Relaxed structures: MgRuO4

The outermost plane of O on both faces of a (001) film of MgRuO4 was replaced by S or Se. The film has 18 atoms in its cell. They relaxed, at the in-plane lattice that an earlier step gave it.

A (001) film of MgRuO4, about 8 Å thick ({101} on the underlying tetragonal axes), relaxed in PBEsol:
18
Lattice="5.5994 0 0 0 4.5178 0 0 0 19.7684" pbc="T T F"
O 3.883 3.499 6.523
O 0.949 3.009 6.77
Ru 5 2.471 7.427
Mg 2.304 4.455 7.465
O 3.622 1.345 7.986
O 0.624 0.97 8.204
O 4.955 3.235 9.108
O 2.034 3.593 9.249
Ru 0.56 0 9.884
Mg 3.359 2.259 9.884
O 4.684 0.924 10.52
O 1.763 1.283 10.661
O 0.495 3.548 11.564
O 3.097 3.172 11.782
Mg 4.414 0.063 12.303
Ru 1.718 2.047 12.342
O 0.17 1.509 12.999
O 2.836 1.019 13.245

A (001) film of MgRuO4, about 8 Å thick ({101} on the underlying tetragonal axes), with S for the outermost O, spin-polarized, relaxed in PBEsol:
18
Lattice="5.5994 0 0 0 4.5178 0 0 0 19.7218" pbc="T T F"
S 4.028 3.687 5.879
O 1.113 2.838 6.746
Ru 5.091 2.469 7.334
Mg 2.27 0.001 7.467
O 3.645 1.437 7.869
O 0.638 0.939 8.192
O 4.954 3.272 9.022
O 2.07 3.608 9.227
Ru 0.56 0 9.861
Mg 3.359 2.259 9.861
O 4.649 0.909 10.495
O 1.764 1.246 10.7
O 0.481 3.579 11.53
O 3.073 3.081 11.853
Mg 4.449 4.517 12.255
Ru 1.627 2.049 12.388
O 0.006 1.68 12.976
S 2.69 0.831 13.843

A (001) film of MgRuO4, about 8 Å thick ({101} on the underlying tetragonal axes), with Se for the outermost O, spin-polarized, relaxed in PBEsol:
18
Lattice="5.5994 0 0 0 4.5178 0 0 0 19.7218" pbc="T T F"
Se 4.07 3.792 5.728
O 1.136 2.788 6.716
Ru 5.117 2.464 7.329
Mg 2.262 0.013 7.466
O 3.636 1.474 7.836
O 0.63 0.927 8.19
O 4.964 3.268 9.021
O 2.083 3.619 9.225
Ru 0.56 0 9.861
Mg 3.359 2.259 9.861
O 4.636 0.898 10.497
O 1.754 1.25 10.701
O 0.489 3.591 11.532
O 3.082 3.043 11.886
Mg 4.457 4.505 12.256
Ru 1.601 2.054 12.393
O 5.582 1.73 13.005
Se 2.649 0.726 13.994
